Computed properties of HfMo5Ga2 (P-4m2)

HfMo5Ga2 was derived from TiCr5Ga2 (P-4m2) by replacing Ti by Hf, then replacing Cr by Mo.

Method
r2SCAN: meta-GGA DFT, gave the structure
HSE06: hybrid DFT, relaxed for itself
PBEsol: plane-wave DFT, relaxed for itself
PET-OMat-S: machine-learned potential, relaxed for itself

Computing times, on virtual CPUs of a shared Intel Xeon server
Method | k-points | One run
r2SCAN | 7×7×7 | 3.6 min on 1 CPU
PBEsol | 7×7×7 | 82 s on 1 CPU
r2SCAN (second run) | 7×7×7 | 2.7 min on 1 CPU
HSE12s | 6×6×6 | 6.4 min on 6 CPUs
HSE06 | 6×6×6 | 7.6 min on 4 CPUs
PET-OMat-S | n/a | under 1 s on 1 CPU
One run is the wall time to compute the 8-atom cell from scratch, at fixed geometry with those k-points, plus any analysis of its bands, orbitals and charges, which differs between methods.

HSE06 tends to make a metal's bands too wide and its moments too large, so a GGA is often nearer to measurement. The density of states is a broadened average over interpolated bands, and can be 20% or more from the value at the Fermi level itself.

Structure
The crystal is tetragonal (P-4m2). Its primitive cell in JSON:
{"lattice_angstrom": [[5.0018, 0.0, 0.0], [0.0, 5.0018, 0.0], [0.0, 0.0, 5.0335]], "species": ["Hf", "Mo", "Mo", "Mo", "Mo", "Mo", "Ga", "Ga"], "fractional": [[0.0, 0.0, 0.0], [0.0, 0.0, 0.5], [0.5, 0.2505, 0.2538], [0.2505, 0.5, 0.7462], [0.5, 0.7495, 0.2538], [0.7495, 0.5, 0.7462], [0.5, 0.0, 0.7464], [0.0, 0.5, 0.2536]]}

Properties
Property | r2SCAN | HSE06 | PBEsol | PET-OMat-S
Formation energy (eV/atom) | −0.176 | −0.146 | −0.182 | −0.132
Volume per atom (Å³) | 15.74 | 15.62 | 15.45 | 15.99
Bulk modulus (GPa) | n/a | 221 | 219 | 187
Density of states at E_F (states/eV per atom) | 0.54 | 0.41 | 0.58 | n/a
Shear modulus (GPa) | n/a | 96 | 106 | 88
Debye temperature from elasticity (K) | n/a | 401 | 420 | 384
Highest phonon at Γ (cm⁻¹) | 283 | n/a | 287 | 281

It has no band gap in r2SCAN, and the states at the Fermi level are mainly Mo d. It has none in HSE12s or HSE06 either.

Stability
At 0 K, r2SCAN finds no imaginary vibration at the zone centre.